Relaxed structures: Sr2HfZrO6

In Sr2HfZrO6, every Zr atom was replaced by Ti, Nb, Sn or Ta. Each began in the structure of Sr2HfZrO6, and the atoms and the lattice relaxed within its symmetry.

Sr2HfTaO6 (P4/mmm), unstable to distortion according to a learned potential, relaxed in PBE (VASP):
{"group": "P4/mmm", "cell": {"a": 4.097, "c": 8.222}, "sites": [["Hf", "1b", 0, 0, 0.5], ["O", "2e", 0, 0.5, 0.5], ["O", "2f", 0, 0.5, 0], ["O", "2g", 0, 0, 0.2467], ["Sr", "2h", 0.5, 0.5, 0.251], ["Ta", "1a", 0, 0, 0]]}

Sr2HfTiO6 (P4/mmm), held on the lattice of Sr2HfZrO6, relaxed in PBE (VASP):
{"group": "P4/mmm", "cell": {"a": 4.156, "c": 8.315}, "sites": [["Hf", "1b", 0, 0, 0.5], ["O", "2e", 0, 0.5, 0.5], ["O", "2f", 0, 0.5, 0], ["O", "2g", 0, 0, 0.2395], ["Sr", "2h", 0.5, 0.5, 0.2356], ["Ti", "1a", 0, 0, 0]]}
